Relaxed structures: Si2CGe

In Si2CGe, every Si atom was replaced by Sn or Pb. Each began in the structure of Si2CGe, and the atoms and the lattice relaxed within its symmetry.

Si2CGe (Cm), relaxed in r2SCAN (VASP):
{"group": "Cm", "cell": {"a": 11.437, "b": 3.435, "c": 6.163, "beta": 99.68}, "sites": [["C", "2a", 0.0064, 0, 0.0258], ["C", "2a", 0.245, 0.5, 0.2206], ["Ge", "2a", 0.254, 0, 0.7475], ["Ge", "2a", 0.4954, 0, 0.494], ["Si", "2a", 0.0502, 0, 0.7411], ["Si", "2a", 0.0747, 0.5, 0.1631], ["Si", "2a", 0.2901, 0, 0.3793], ["Si", "2a", 0.3342, 0.5, 0.9785]]}

Sn2CGe (Cm), relaxed in r2SCAN (VASP):
{"group": "Cm", "cell": {"a": 12.984, "b": 3.926, "c": 6.917, "beta": 99.99}, "sites": [["C", "2a", 0.0063, 0, 0.0196], ["C", "2a", 0.2465, 0.5, 0.2293], ["Ge", "2a", 0.2532, 0, 0.7542], ["Ge", "2a", 0.4954, 0, 0.4902], ["Sn", "2a", 0.0512, 0, 0.7261], ["Sn", "2a", 0.073, 0.5, 0.1634], ["Sn", "2a", 0.2931, 0, 0.3937], ["Sn", "2a", 0.3312, 0.5, 0.9734]]}

Sn2CGe (Cm), relaxed in PBEsol (GPAW):
{"group": "Cm", "cell": {"a": 12.909, "b": 3.89, "c": 6.918, "beta": 99.83}, "sites": [["C", "2a", 0.0065, 0, 0.0215], ["C", "2a", 0.2465, 0.5, 0.2283], ["Ge", "2a", 0.2533, 0, 0.7518], ["Ge", "2a", 0.4955, 0, 0.4898], ["Sn", "2a", 0.0509, 0, 0.7292], ["Sn", "2a", 0.0732, 0.5, 0.1629], ["Sn", "2a", 0.2923, 0, 0.391], ["Sn", "2a", 0.3319, 0.5, 0.9753]]}

Pb2CGe (Cm), relaxed in r2SCAN (VASP):
{"group": "Cm", "cell": {"a": 13.588, "b": 4.06, "c": 7.286, "beta": 99.49}, "sites": [["C", "2a", 0.0055, 0, 0.0178], ["C", "2a", 0.2475, 0.5, 0.2298], ["Ge", "2a", 0.2513, 0, 0.7519], ["Ge", "2a", 0.4958, 0, 0.4899], ["Pb", "2a", 0.0513, 0, 0.7267], ["Pb", "2a", 0.0733, 0.5, 0.1643], ["Pb", "2a", 0.2945, 0, 0.396], ["Pb", "2a", 0.3308, 0.5, 0.9735]]}

Pb2CGe (Cm), relaxed in PBEsol (GPAW):
{"group": "Cm", "cell": {"a": 13.486, "b": 4.01, "c": 7.262, "beta": 99.4}, "sites": [["C", "2a", 0.0054, 0, 0.0198], ["C", "2a", 0.2472, 0.5, 0.2286], ["Ge", "2a", 0.2513, 0, 0.7494], ["Ge", "2a", 0.4961, 0, 0.49], ["Pb", "2a", 0.0512, 0, 0.7298], ["Pb", "2a", 0.0734, 0.5, 0.1643], ["Pb", "2a", 0.2943, 0, 0.3936], ["Pb", "2a", 0.3312, 0.5, 0.9744]]}
